Relaxed structures: Ti2HfCN2

One point defect at a time was put into strained Ti2HfCN2: N vacancy (next to 3 Hf and 3 Ti); Ti vacancy (next to 6 N). The perfect cell has 24 atoms. Its lattice was held, and the atoms relaxed.

Ti2HfCN2 (P3m1), under +2.4% of biaxial strain in the (0001) plane, relaxed in PBEsol (VASP):
{"group": "P3m1", "cell": {"a": 3.156, "c": 7.373}, "sites": [["C", "1b", "1/3", "2/3", 0.1565], ["Hf", "1a", 0, 0, 0.3314], ["N", "1a", 0, 0, 0.8287], ["N", "1c", "2/3", "1/3", 0.5123], ["Ti", "1b", "1/3", "2/3", 0.6791], ["Ti", "1c", "2/3", "1/3", 0.9919]]}

A neutral N vacancy (next to 3 Hf and 3 Ti) in Ti2HfCN2 (P3m1), under +2.4% of biaxial strain in the (0001) plane, 24-atom cell, relaxed in PBEsol (VASP):
{"group": "P3m1", "cell": {"a": 6.313, "c": 7.373}, "sites": [["C", "1c", "2/3", "1/3", 0.1587], ["C", "3d", 0.1662, 0.3325, 0.1568], ["Hf", "1b", "1/3", "2/3", 0.3313], ["Hf", "3d", 0.3391, 0.1695, 0.3281], ["N", "1b", "1/3", "2/3", 0.8321], ["N", "3d", 0, 0.5, 0.5117], ["N", "3d", 0.3291, 0.1646, 0.8248], ["Ti", "1a", 0, 0, 0.9898], ["Ti", "1c", "2/3", "1/3", 0.6799], ["Ti", "3d", 0.0014, 0.5007, 0.9929], ["Ti", "3d", 0.1757, 0.3514, 0.6841]]}

A neutral Ti vacancy (next to 6 N) in Ti2HfCN2 (P3m1), under +2.4% of biaxial strain in the (0001) plane, 24-atom cell, relaxed in PBEsol (VASP):
{"group": "P3m1", "cell": {"a": 6.313, "c": 7.373}, "sites": [["C", "1a", 0, 0, 0.1555], ["C", "3d", 0.0028, 0.5014, 0.1561], ["Hf", "1c", "2/3", "1/3", 0.3256], ["Hf", "3d", 0.1642, 0.3283, 0.3414], ["N", "1b", "1/3", "2/3", 0.5137], ["N", "1c", "2/3", "1/3", 0.8274], ["N", "3d", 0.1753, 0.3506, 0.8343], ["N", "3d", 0.3501, 0.1751, 0.5054], ["Ti", "1b", "1/3", "2/3", 0], ["Ti", "3d", 0.3242, 0.1621, 0.9852], ["Ti", "3d", 0.5005, 0.001, 0.6773]]}
